Relaxed structures: RbKPdBr4

Hydrostatic pressure was applied to RbKPdBr4. The atoms and the lattice relaxed at each pressure.

RbKPdBr4 (Pmmm), relaxed in LDA (Quantum ESPRESSO):
{"group": "Pmmm", "cell": {"a": 4.229, "b": 7.137, "c": 7.318}, "sites": [["Br", "4v", 0.5, 0.2417, 0.2683], ["K", "1g", 0, 0.5, 0.5], ["Pd", "1d", 0.5, 0, 0.5], ["Rb", "1a", 0, 0, 0]]}

RbKPdBr4 (Pmmm), relaxed in vdW-DF2 (SIESTA):
{"group": "Pmmm", "cell": {"a": 4.403, "b": 7.489, "c": 7.644}, "sites": [["Br", "4v", 0.5, 0.2453, 0.2643], ["K", "1g", 0, 0.5, 0.5], ["Pd", "1d", 0.5, 0, 0.5], ["Rb", "1a", 0, 0, 0]]}

RbKPdBr4 (Pmmm), at 1.5 GPa, relaxed in HSE06 (our DFT code):
{"group": "Pmmm", "cell": {"a": 4.307, "b": 7.266, "c": 7.452}, "sites": [["Br", "4v", 0.5, 0.2393, 0.27], ["K", "1g", 0, 0.5, 0.5], ["Pd", "1d", 0.5, 0, 0.5], ["Rb", "1a", 0, 0, 0]]}

RbKPdBr4 (Pmmm), at 1.5 GPa, relaxed in PBEsol (our DFT code):
{"group": "Pmmm", "cell": {"a": 4.235, "b": 7.13, "c": 7.29}, "sites": [["Br", "4v", 0.5, 0.2427, 0.2666], ["K", "1g", 0, 0.5, 0.5], ["Pd", "1d", 0.5, 0, 0.5], ["Rb", "1a", 0, 0, 0]]}

RbKPdBr4 (Pmmm), at 1.5 GPa, relaxed in r2SCAN (our DFT code):
{"group": "Pmmm", "cell": {"a": 4.243, "b": 7.242, "c": 7.422}, "sites": [["Br", "4v", 0.5, 0.2416, 0.2682], ["K", "1g", 0, 0.5, 0.5], ["Pd", "1d", 0.5, 0, 0.5], ["Rb", "1a", 0, 0, 0]]}

RbKPdBr4 (Pmmm), at 1.5 GPa, relaxed in vdW-DF2 (SIESTA):
{"group": "Pmmm", "cell": {"a": 4.273, "b": 7.338, "c": 7.457}, "sites": [["Br", "4v", 0.5, 0.2501, 0.2599], ["K", "1g", 0, 0.5, 0.5], ["Pd", "1d", 0.5, 0, 0.5], ["Rb", "1a", 0, 0, 0]]}

RbKPdBr4 (Pmmm), at 3 GPa, relaxed in HSE06 (our DFT code):
{"group": "Pmmm", "cell": {"a": 4.182, "b": 7.13, "c": 7.285}, "sites": [["Br", "4v", 0.5, 0.2436, 0.2658], ["K", "1g", 0, 0.5, 0.5], ["Pd", "1d", 0.5, 0, 0.5], ["Rb", "1a", 0, 0, 0]]}

RbKPdBr4 (Pmmm), at 3 GPa, relaxed in PBEsol (our DFT code):
{"group": "Pmmm", "cell": {"a": 4.114, "b": 7.014, "c": 7.141}, "sites": [["Br", "4v", 0.5, 0.2467, 0.2627], ["K", "1g", 0, 0.5, 0.5], ["Pd", "1d", 0.5, 0, 0.5], ["Rb", "1a", 0, 0, 0]]}

RbKPdBr4 (Pmmm), at 3 GPa, relaxed in r2SCAN (our DFT code):
{"group": "Pmmm", "cell": {"a": 4.128, "b": 7.122, "c": 7.271}, "sites": [["Br", "4v", 0.5, 0.2454, 0.2645], ["K", "1g", 0, 0.5, 0.5], ["Pd", "1d", 0.5, 0, 0.5], ["Rb", "1a", 0, 0, 0]]}

RbKPdBr4 (Pmmm), at 3 GPa, relaxed in vdW-DF2 (SIESTA):
{"group": "Pmmm", "cell": {"a": 4.169, "b": 7.238, "c": 7.325}, "sites": [["Br", "4v", 0.5, 0.2532, 0.2569], ["K", "1g", 0, 0.5, 0.5], ["Pd", "1d", 0.5, 0, 0.5], ["Rb", "1a", 0, 0, 0]]}

RbKPdBr4 (Pmmm), at 6 GPa, relaxed in HSE06 (our DFT code):
{"group": "Pmmm", "cell": {"a": 4.002, "b": 6.963, "c": 7.071}, "sites": [["Br", "4v", 0.5, 0.2491, 0.2606], ["K", "1g", 0, 0.5, 0.5], ["Pd", "1d", 0.5, 0, 0.5], ["Rb", "1a", 0, 0, 0]]}

RbKPdBr4 (Pmmm), at 6 GPa, relaxed in PBEsol (our DFT code):
{"group": "Pmmm", "cell": {"a": 3.938, "b": 6.872, "c": 6.949}, "sites": [["Br", "4v", 0.5, 0.2519, 0.258], ["K", "1g", 0, 0.5, 0.5], ["Pd", "1d", 0.5, 0, 0.5], ["Rb", "1a", 0, 0, 0]]}

RbKPdBr4 (Pmmm), at 6 GPa, relaxed in r2SCAN (our DFT code):
{"group": "Pmmm", "cell": {"a": 3.96, "b": 6.972, "c": 7.072}, "sites": [["Br", "4v", 0.5, 0.2505, 0.2597], ["K", "1g", 0, 0.5, 0.5], ["Pd", "1d", 0.5, 0, 0.5], ["Rb", "1a", 0, 0, 0]]}

RbKPdBr4 (Pmmm), at 6 GPa, relaxed in LDA (Quantum ESPRESSO):
{"group": "Pmmm", "cell": {"a": 3.849, "b": 6.803, "c": 6.863}, "sites": [["Br", "4v", 0.5, 0.2539, 0.2566], ["K", "1g", 0, 0.5, 0.5], ["Pd", "1d", 0.5, 0, 0.5], ["Rb", "1a", 0, 0, 0]]}

RbKPdBr4 (Pmmm), at 6 GPa, relaxed in vdW-DF2 (SIESTA):
{"group": "Pmmm", "cell": {"a": 4.006, "b": 7.108, "c": 7.148}, "sites": [["Br", "4v", 0.5, 0.2572, 0.2532], ["K", "1g", 0, 0.5, 0.5], ["Pd", "1d", 0.5, 0, 0.5], ["Rb", "1a", 0, 0, 0]]}
